Relaxed structures: ZrAl3

In ZrAl3, every Zr atom was replaced by Ti or Hf. Each began in the structure of ZrAl3, and the atoms and the lattice relaxed within its symmetry.

TiAl3 (I4/mmm), held on the lattice of ZrAl3, relaxed in r2SCAN (VASP):
{"group": "I4/mmm", "cell": {"a": 3.998, "c": 17.215}, "sites": [["Al", "4c", 0, 0.5, 0], ["Al", "4d", 0, 0.5, 0.25], ["Al", "4e", 0, 0, 0.3758], ["Ti", "4e", 0, 0, 0.119]]}
